Ag6Pb6Au2BiSb (Amm2)

Ag6Pb6Au2BiSb was derived from Ag3In3SnSb (Pmm2; itself made from Ag3Sn by substitution) by replacing Sn by Au, then replacing In by Pb, then replacing 50% of the Sb by Bi in an ordered pattern.

The DFT code relaxed the cell in PBEsol, with the DFT code's soft PAW datasets, plane waves to 420 eV, Gaussian smearing of 0.1 eV. A copy was also relaxed with the machine-learned potential PET-OMat-S and r2SCAN.

Computing times, on virtual CPUs of a shared Intel Xeon (Granite Rapids) server
Method | k-points | One run
PBEsol | 5×5×4 | 4.4 min on 2 CPUs
r2SCAN | 5×5×4 | 2.2 min on 4 CPUs
PET-OMat-S | n/a | under 1 s on 1 CPU
One run is the wall time to compute the 16-atom cell from scratch, at fixed geometry with those k-points, plus any analysis of its bands, orbitals and charges, which differs between methods.

A machine-learned potential finds that this structure, once disturbed, distorts and gains at least 12 meV per atom. The density of states is a broadened average over interpolated bands, and can be 20% or more from the value at the Fermi level itself.

The crystal is orthorhombic (Amm2). Its primitive cell in POSCAR format:
Ag6Pb6Au2BiSb
1.0
0 4.6148 4.6378
0 -4.6148 4.6378
8.8887 0 0
Ag Pb Au Bi Sb
6 6 2 1 1
Direct
0.3768 0.8768 0
0.8783 0.3783 0
0.5831 0.5851 0.1837
0.0851 0.0831 0.1837
0.5831 0.5851 0.8163
0.0851 0.0831 0.8163
0.9391 0.9562 0.5
0.4562 0.4391 0.5
0.6246 0.1246 0.2097
0.1226 0.6226 0.2147
0.6246 0.1246 0.7903
0.1226 0.6226 0.7853
0.8308 0.8276 0
0.3276 0.3308 0
0.4255 0.9255 0.5
0.9349 0.4349 0.5

At 0 K, PET-OMat-S finds a vibration that is very soft or unstable. In PBEsol it is unstable against its elements.

Property | Method and value
Formation energy (eV/atom) | PBEsol gives 0.085, PET-OMat-S gives 0.058, r2SCAN gives 0.064
Volume per atom (Å³) | PBEsol gives 23.78, PET-OMat-S gives 25.40, r2SCAN gives 25.41
Density of states within 0.4 eV of E_F (states/eV per atom) | PBEsol gives 0.37, r2SCAN gives 0.34

It has no band gap in PBEsol.